Relaxed structures: Mn2RuSi

Films of Mn2RuSi with (110) faces were cut to different thicknesses. Each has the bulk's composition, and bare surfaces. The in-plane lattice was held at the bulk's, and all atoms relaxed.

The (110) surface of Mn2RuSi (F-43m), 4.0 Å film, spin-polarized, relaxed in PBEsol (VASP):
8
Lattice="5.717 0 0 0 4.0425 0 0 0 15.0213" pbc="T T F"
Mn 2.797 2.021 6.299
Si 1.353 0 6.441
Mn 4.399 0 6.523
Ru 0.027 2.021 6.672
Ru 2.885 0 8.349
Mn 1.541 2.021 8.498
Si 4.211 2.021 8.581
Mn 5.655 0 8.723

The (110) surface of Mn2RuSi (F-43m), 6.1 Å film, spin-polarized, relaxed in PBEsol (VASP) (doubtful):
12
Lattice="5.717 0 0 0 4.0425 0 0 0 17.0426" pbc="T T F"
Mn 4.339 0 6.418
Mn 2.822 2.021 6.443
Si 1.431 0 6.454
Ru 5.709 2.021 6.623
Ru 2.887 0 8.521
Mn 5.671 0 8.521
Mn 1.475 2.021 8.521
Si 4.245 2.021 8.521
Ru 5.709 2.021 10.42
Si 1.431 0 10.589
Mn 4.339 0 10.625
Mn 2.822 2.021 10.6
